Ba2CaSn3O9 (P-3m1)

Ba2CaSn3O9 was modelled from Ba2SrTi3O9 (P-3m1; itself made from BaTiO3 by substitution) by replacing Sr by Ca, then replacing Ti by Sn.

How was it computed?
Our DFT code relaxed the cell in r2SCAN, with our DFT code's soft PAW datasets, plane waves to 500 eV, Gaussian smearing of 0.1 eV. That geometry also served for the hybrid HSE06 (our DFT code). A copy was also relaxed with PBEsol (our DFT code).

Computing times, on virtual CPUs of a shared Intel Xeon (Granite Rapids) server
Method | k-points | One run
r2SCAN (our DFT code) | 6×6×5 | 62 s on 1 CPU
r2SCAN (VASP) | 6×6×5 | not given
PBEsol (our DFT code) | 6×6×5 | 34 s on 1 CPU
SCAN (VASP) | 6×6×5 | not given
HSE06 (our DFT code) | 4×4×3 | 2.8 min on 2 CPUs
One run is the wall time to compute the 15-atom cell from scratch, at fixed geometry with those k-points, plus any analysis of its bands, orbitals and charges, which differs between methods.

A machine-learned potential finds that this structure, once disturbed, distorts and gains at least 21 meV per atom.

What does the calculation predict?
Property | Method and value
Band gap (eV) | r2SCAN gives 1.89, HSE06 gives 2.83, PBEsol gives 1.12
Formation energy (eV/atom) | r2SCAN gives −2.413, PBEsol gives −2.252
Volume per atom (Å³) | r2SCAN gives 13.72, PBEsol gives 13.66
Harmonic-mean electron mass (m_e) | r2SCAN gives 0.212, PBEsol gives 0.182

In r2SCAN the gap is indirect; the valence edge is mainly O p; the conduction edge is mainly Sn s and O s.

What is known of its stability?
At 0 K, the machine-learned potential SevenNet-0 finds it unstable, with imaginary vibration at the zone centre (down to 153i cm⁻¹).

Where are the atoms?
The crystal is trigonal (P-3m1). Its primitive cell in POSCAR format:
Ba2CaSn3O9
1.0
5.7948 0 0
-2.8974 5.0184 0
0 0 7.0752
O Sn Ca Ba
9 3 1 2
Direct
0.8364 0.1636 0.6736
0.8364 0.6728 0.6736
0 0.5 0
0.1636 0.8364 0.3264
0.1636 0.3272 0.3264
0.3272 0.1636 0.6736
0.5 0.5 0
0.5 0 0
0.6728 0.8364 0.3264
0.6667 0.3333 0.8345
0 0 0.5
0.3333 0.6667 0.1655
0 0 0
0.3333 0.6667 0.6707
0.6667 0.3333 0.3293